Fe2PtNi3 (P4/mmm)

The starting structure is that of NiFe (P4/mmm), with 1/3 of the Fe replaced by Pt in one ordered arrangement.

How was it computed?
The geometry is from PBEsol (VASP, 450 eV cutoff) under symmetry constraints. Values from the machine-learned potential MACE-MPA-0 follow a separate relaxation.

Computing times, on virtual CPUs of a shared server
Method | k-points | One run
PBEsol (VASP) | 13×13×3 | 2.6 min on 1 CPU
MACE-MPA-0 | n/a | under 1 s on 1 CPU
One run is the wall time to compute the 6-atom cell from scratch, at fixed geometry with those k-points, plus any analysis of its bands, orbitals and charges, which differs between methods.

The density of states is a broadened average over interpolated bands, and can be 20% or more from the value at the Fermi level itself. Bulk Fe2PtNi3 was computed with parallel spins. At its relaxed geometry under PBEsol, the lower of two antiparallel starts ends within 15 meV per magnetic atom, so the true order is left open.

Where are the atoms?
The crystal is tetragonal (P4/mmm). Its primitive cell in POSCAR format:
Fe2PtNi3
1.0
2.5645 0 0
0 2.5645 0
0 0 10.5749
Fe Ni Pt
2 3 1
Direct
0 0 0.84
0 0 0.16
0.5 0.5 0
0.5 0.5 0.3197
0.5 0.5 0.6803
0 0 0.5

What does the calculation predict?
Property | PBEsol | MACE-MPA-0
Formation energy (eV/atom) | −0.031 | −0.056
Spin moment per atom (μB) | 1.23 | n/a
Volume per atom (Å³) | 11.59 | 12.24
Bulk modulus (GPa) | 225 | 194
Density of states at E_F (states/eV per atom) | 1.06 | n/a
Shear modulus (GPa) | 95 | 79
Debye temperature from elasticity (K) | 424 | 388
Highest phonon at Γ (cm⁻¹) | 287 | 243

It has no band gap in PBEsol, and the states at the Fermi level are mainly Ni d and Fe d. The force field EAM has no result, as it relaxes the parent to another structure.

What is known of its stability?
At 0 K, PBEsol finds no imaginary vibration at the zone centre.